Relaxed structures: FeCoPd6

Biaxial strain was applied to FeCoPd6 in the (001) plane. Positive strain is tensile. The atoms and the rest of the lattice relaxed, so that the only stress is the imposed one.

FeCoPd6 (P4/mmm), spin-polarized, relaxed in rVV10 (our DFT code):
{"group": "P4/mmm", "cell": {"a": 3.908, "c": 7.813}, "sites": [["Co", "1b", 0, 0, 0.5], ["Fe", "1a", 0, 0, 0], ["Pd", "1c", 0.5, 0.5, 0], ["Pd", "1d", 0.5, 0.5, 0.5], ["Pd", "4i", 0, 0.5, 0.2499]]}

FeCoPd6 (P4/mmm), -0.75% biaxial strain in the (001) plane, spin-polarized, relaxed in PBEsol (VASP):
{"group": "P4/mmm", "cell": {"a": 3.781, "c": 7.705}, "sites": [["Co", "1b", 0, 0, 0.5], ["Fe", "1a", 0, 0, 0], ["Pd", "1c", 0.5, 0.5, 0], ["Pd", "1d", 0.5, 0.5, 0.5], ["Pd", "4i", 0, 0.5, 0.2506]]}

FeCoPd6 (P4/mmm), -0.75% biaxial strain in the (001) plane, spin-polarized, relaxed in rVV10 (our DFT code):
{"group": "P4/mmm", "cell": {"a": 3.878, "c": 7.888}, "sites": [["Co", "1b", 0, 0, 0.5], ["Fe", "1a", 0, 0, 0], ["Pd", "1c", 0.5, 0.5, 0], ["Pd", "1d", 0.5, 0.5, 0.5], ["Pd", "4i", 0, 0.5, 0.25]]}

FeCoPd6 (P4/mmm), -0.75% biaxial strain in the (001) plane, spin-polarized, relaxed in r2SCAN (our DFT code):
{"group": "P4/mmm", "cell": {"a": 3.813, "c": 7.842}, "sites": [["Co", "1b", 0, 0, 0.5], ["Fe", "1a", 0, 0, 0], ["Pd", "1c", 0.5, 0.5, 0], ["Pd", "1d", 0.5, 0.5, 0.5], ["Pd", "4i", 0, 0.5, 0.2489]]}

FeCoPd6 (P4/mmm), -1.5% biaxial strain in the (001) plane, spin-polarized, relaxed in PBEsol (VASP):
{"group": "P4/mmm", "cell": {"a": 3.752, "c": 7.78}, "sites": [["Co", "1b", 0, 0, 0.5], ["Fe", "1a", 0, 0, 0], ["Pd", "1c", 0.5, 0.5, 0], ["Pd", "1d", 0.5, 0.5, 0.5], ["Pd", "4i", 0, 0.5, 0.2506]]}

FeCoPd6 (P4/mmm), -1.5% biaxial strain in the (001) plane, spin-polarized, relaxed in rVV10 (our DFT code):
{"group": "P4/mmm", "cell": {"a": 3.849, "c": 7.967}, "sites": [["Co", "1b", 0, 0, 0.5], ["Fe", "1a", 0, 0, 0], ["Pd", "1c", 0.5, 0.5, 0], ["Pd", "1d", 0.5, 0.5, 0.5], ["Pd", "4i", 0, 0.5, 0.2501]]}

FeCoPd6 (P4/mmm), -1.5% biaxial strain in the (001) plane, spin-polarized, relaxed in r2SCAN (our DFT code):
{"group": "P4/mmm", "cell": {"a": 3.784, "c": 7.919}, "sites": [["Co", "1b", 0, 0, 0.5], ["Fe", "1a", 0, 0, 0], ["Pd", "1c", 0.5, 0.5, 0], ["Pd", "1d", 0.5, 0.5, 0.5], ["Pd", "4i", 0, 0.5, 0.2491]]}

FeCoPd6 (P4/mmm), -2.25% biaxial strain in the (001) plane, spin-polarized, relaxed in PBEsol (VASP):
{"group": "P4/mmm", "cell": {"a": 3.724, "c": 7.854}, "sites": [["Co", "1b", 0, 0, 0.5], ["Fe", "1a", 0, 0, 0], ["Pd", "1c", 0.5, 0.5, 0], ["Pd", "1d", 0.5, 0.5, 0.5], ["Pd", "4i", 0, 0.5, 0.2506]]}

FeCoPd6 (P4/mmm), -2.25% biaxial strain in the (001) plane, spin-polarized, relaxed in rVV10 (our DFT code):
{"group": "P4/mmm", "cell": {"a": 3.819, "c": 8.046}, "sites": [["Co", "1b", 0, 0, 0.5], ["Fe", "1a", 0, 0, 0], ["Pd", "1c", 0.5, 0.5, 0], ["Pd", "1d", 0.5, 0.5, 0.5], ["Pd", "4i", 0, 0.5, 0.2501]]}

FeCoPd6 (P4/mmm), -2.25% biaxial strain in the (001) plane, spin-polarized, relaxed in r2SCAN (our DFT code):
{"group": "P4/mmm", "cell": {"a": 3.755, "c": 7.998}, "sites": [["Co", "1b", 0, 0, 0.5], ["Fe", "1a", 0, 0, 0], ["Pd", "1c", 0.5, 0.5, 0], ["Pd", "1d", 0.5, 0.5, 0.5], ["Pd", "4i", 0, 0.5, 0.2493]]}

FeCoPd6 (P4/mmm), -2.25% biaxial strain in the (001) plane, other dimensions held, spin-polarized, relaxed in PBEsol (VASP):
{"group": "P4/mmm", "cell": {"a": 3.724, "c": 7.63}, "sites": [["Co", "1b", 0, 0, 0.5], ["Fe", "1a", 0, 0, 0], ["Pd", "1c", 0.5, 0.5, 0], ["Pd", "1d", 0.5, 0.5, 0.5], ["Pd", "4i", 0, 0.5, 0.2507]]}

FeCoPd6 (P4/mmm), -2.25% biaxial strain in the (001) plane, other dimensions held, spin-polarized, relaxed in rVV10 (our DFT code):
{"group": "P4/mmm", "cell": {"a": 3.819, "c": 7.811}, "sites": [["Co", "1b", 0, 0, 0.5], ["Fe", "1a", 0, 0, 0], ["Pd", "1c", 0.5, 0.5, 0], ["Pd", "1d", 0.5, 0.5, 0.5], ["Pd", "4i", 0, 0.5, 0.2502]]}

FeCoPd6 (P4/mmm), -2.25% biaxial strain in the (001) plane, other dimensions held, spin-polarized, relaxed in r2SCAN (our DFT code):
{"group": "P4/mmm", "cell": {"a": 3.755, "c": 7.767}, "sites": [["Co", "1b", 0, 0, 0.5], ["Fe", "1a", 0, 0, 0], ["Pd", "1c", 0.5, 0.5, 0], ["Pd", "1d", 0.5, 0.5, 0.5], ["Pd", "4i", 0, 0.5, 0.2494]]}
